KNaZnSe2 (C2/c)

The starting structure is a calculated one, made by putting other elements into a structure from the Materials Project or the Crystallography Open Database and relaxing it with the learned potential PET-OMat.

We optimised the atoms and lattice with plane-wave HSE06 in our DFT code, keeping the symmetry. For comparison we relaxed it with r2SCAN (our DFT code) and the machine-learned potential PET-OMat-S.

Computing times, on virtual CPUs of a shared AMD EPYC server
Method | k-points | One run
HSE06 (our DFT code) | 4×4×5 | 50 s on 4 CPUs
HSE06 (VASP) | 2×2×3 | not given
r2SCAN (our DFT code) | 4×4×5 | 70 s on 1 CPU
r2SCAN+D3(BJ) (our DFT code) | 4×4×5 | 47 s on 1 CPU
HSE12s (our DFT code) | 2×2×3 | 55 s on 1 CPU
PET-OMat-S | n/a | under 1 s on 1 CPU
One run is the wall time to compute the 10-atom cell from scratch, at fixed geometry with those k-points, plus any analysis of its bands, orbitals and charges, which differs between methods. Semilocal runs correct the energies, forces and stresses of HSE06 (VASP) for a coarse k-mesh, and a single run's time leaves them out.

The crystal is monoclinic (C2/c). Its primitive cell in POSCAR format:
KNaZnSe2
1.0
4.4048 -5.9152 0.021
4.4048 5.9152 0.021
-4.0682 0 5.4193
Na K Zn Se
2 2 2 4
Direct
0.2373 0.7627 0.25
0.7627 0.2373 0.75
0.8848 0.1152 0.25
0.1152 0.8848 0.75
0.5056 0.4944 0.25
0.4944 0.5056 0.75
0.7976 0.5837 0.1476
0.2024 0.4163 0.8524
0.4163 0.2024 0.3524
0.5837 0.7976 0.6476

At 0 K, PBEsol in our DFT code finds almost no stiffness against one strain.

Property | HSE06 | r2SCAN | PET-OMat-S
Band gap (eV) | 2.79 | 2.42 | n/a
Formation energy (eV/atom) | −1.100 | −1.144 | −0.975
Volume per atom (Å³) | 28.34 | 27.80 | 29.03
Harmonic-mean electron mass (m_e) | n/a | 0.239 | n/a
Harmonic-mean hole mass (m_e) | n/a | 0.90 | n/a
Highest TO phonon at Γ (cm⁻¹) | n/a | n/a | 219

In HSE06 the gap is direct; the valence edge is mainly Se p; the conduction edge is mainly Se s and Zn s. Local-orbital LDA in the program SIESTA disagrees on the band gap, giving 1.70 eV.